Relaxed structures: Ag3AsO4

In Ag3AsO4, a fraction x of the As atoms was replaced by Sb. Every composition used one cell of 16 atoms with 2 of these sites, and the atoms and the lattice relaxed.

Ag3AsO4 (P-43n), relaxed in r2SCAN (VASP):
{"group": "P-43n", "cell": {"a": 6.144}, "sites": [["Ag", "6c", 0, 0.25, 0.5], ["As", "2a", 0, 0, 0], ["O", "8e", 0.1608, 0.1608, 0.1608]]}

Ag3AsO4 (P-43n), relaxed in vdW-DF3-opt1 (Quantum ESPRESSO):
{"group": "P-43n", "cell": {"a": 6.124}, "sites": [["Ag", "6c", 0, 0.25, 0.5], ["As", "2a", 0, 0, 0], ["O", "8e", 0.1646, 0.1646, 0.1646]]}

Ag3AsO4 (P-43n), relaxed in LAK (VASP):
{"group": "P-43n", "cell": {"a": 6.256}, "sites": [["Ag", "6c", 0, 0.25, 0.5], ["As", "2a", 0, 0, 0], ["O", "8e", 0.1585, 0.1585, 0.1585]]}

Ag3AsO4 (P-43n), relaxed in LDA (SIESTA):
{"group": "P-43n", "cell": {"a": 6.018}, "sites": [["Ag", "6c", 0, 0.25, 0.5], ["As", "2a", 0, 0, 0], ["O", "8e", 0.1669, 0.1669, 0.1669]]}

Ag6SbAsO8 (P23), relaxed in PBEsol (VASP):
{"group": "P23", "cell": {"a": 6.151}, "sites": [["Ag", "6h", 0, 0.255, 0.5], ["As", "1b", 0.5, 0.5, 0.5], ["O", "4e", 0.1805, 0.1805, 0.1805], ["O", "4e", 0.337, 0.337, 0.663], ["Sb", "1a", 0, 0, 0]]}

Ag6SbAsO8 (P23), relaxed in vdW-DF3-opt1 (Quantum ESPRESSO):
{"group": "P23", "cell": {"a": 6.181}, "sites": [["Ag", "6h", 0, 0.2561, 0.5], ["As", "1b", 0.5, 0.5, 0.5], ["O", "4e", 0.1798, 0.1798, 0.1798], ["O", "4e", 0.3365, 0.3365, 0.6635], ["Sb", "1a", 0, 0, 0]]}

Ag6SbAsO8 (P23), relaxed in LAK (VASP):
{"group": "P23", "cell": {"a": 6.33}, "sites": [["Ag", "6h", 0, 0.2581, 0.5], ["As", "1b", 0.5, 0.5, 0.5], ["O", "4e", 0.1734, 0.1734, 0.1734], ["O", "4e", 0.343, 0.343, 0.657], ["Sb", "1a", 0, 0, 0]]}

Ag6SbAsO8 (P23), relaxed in LDA (SIESTA):
{"group": "P23", "cell": {"a": 6.078}, "sites": [["Ag", "6h", 0, 0.2544, 0.5], ["As", "1b", 0.5, 0.5, 0.5], ["O", "4e", 0.1847, 0.1847, 0.1847], ["O", "4e", 0.3341, 0.3341, 0.6659], ["Sb", "1a", 0, 0, 0]]}

Ag3SbO4 (P-43n), relaxed in vdW-DF3-opt1 (Quantum ESPRESSO):
{"group": "P-43n", "cell": {"a": 6.23}, "sites": [["Ag", "6c", 0, 0.25, 0.5], ["O", "8e", 0.1791, 0.1791, 0.1791], ["Sb", "2a", 0, 0, 0]]}

Ag3SbO4 (P-43n), relaxed in LAK (VASP):
{"group": "P-43n", "cell": {"a": 6.398}, "sites": [["Ag", "6c", 0, 0.25, 0.5], ["O", "8e", 0.1719, 0.1719, 0.1719], ["Sb", "2a", 0, 0, 0]]}

Ag3SbO4 (P-43n), relaxed in LDA (SIESTA):
{"group": "P-43n", "cell": {"a": 6.129}, "sites": [["Ag", "6c", 0, 0.25, 0.5], ["O", "8e", 0.184, 0.184, 0.184], ["Sb", "2a", 0, 0, 0]]}
